Orthorhombic TiNbCrN3 from first principles

TiNbCrN3 was built from TiNbVN3 (Imm2; itself made from NbN by substitution) by replacing V by Cr.

PBE: plane-wave DFT (VASP), gave the structure
PET-OMat-S: machine-learned potential, relaxed for itself

Computing times, on virtual CPUs of a shared server
Method | k-points | One run
PBE (VASP) | 12×12×12 | 3.3 min on 8 CPUs
TPSS (VASP) | 12×12×12 | 3.4 min on 8 CPUs
PET-OMat-S | n/a | under 1 s on 1 CPU
One run is the wall time to compute the 6-atom cell from scratch, at fixed geometry with those k-points, plus any analysis of its bands, orbitals and charges, which differs between methods.

A machine-learned potential finds that this structure, once disturbed, distorts and gains at least 8 meV per atom. The density of states is a broadened average over interpolated bands, and can be 20% or more from the value at the Fermi level itself. Bulk TiNbCrN3 was computed with parallel spins. At its relaxed geometry under PBE, one antiparallel start ends about 60 meV per magnetic atom higher, and no other order was tried.

Property | Method and value
Formation energy (eV/atom) | PBE gives −1.055, PET-OMat-S gives −1.027
Spin moment per atom (μB) | PBE gives 0.33
Volume per atom (Å³) | PBE gives 9.78, PET-OMat-S gives 9.88
Density of states at E_F (states/eV per atom) | PBE gives 0.50

It has no band gap in PBE, and the states at the Fermi level are mainly Cr d, Ti d and Nb d.

At 0 K, PET-OMat-S finds it unstable, with imaginary vibration at the zone centre (down to 132i cm⁻¹).

data_TiNbCrN3
_symmetry_space_group_name_H-M 'Imm2'
_symmetry_Int_Tables_number 44
_cell_length_a 3.019
_cell_length_b 4.296
_cell_length_c 9.053
_cell_angle_alpha 90
_cell_angle_beta 90
_cell_angle_gamma 90
loop_
_atom_site_label
_atom_site_fract_x
_atom_site_fract_y
_atom_site_fract_z
N1 0 0 0.0097
N2 0 0 0.3302
N3 0 0 0.6596
Ti1 0 0.5 0.0033
Cr1 0.5 0 0.1675
Nb1 0 0.5 0.3298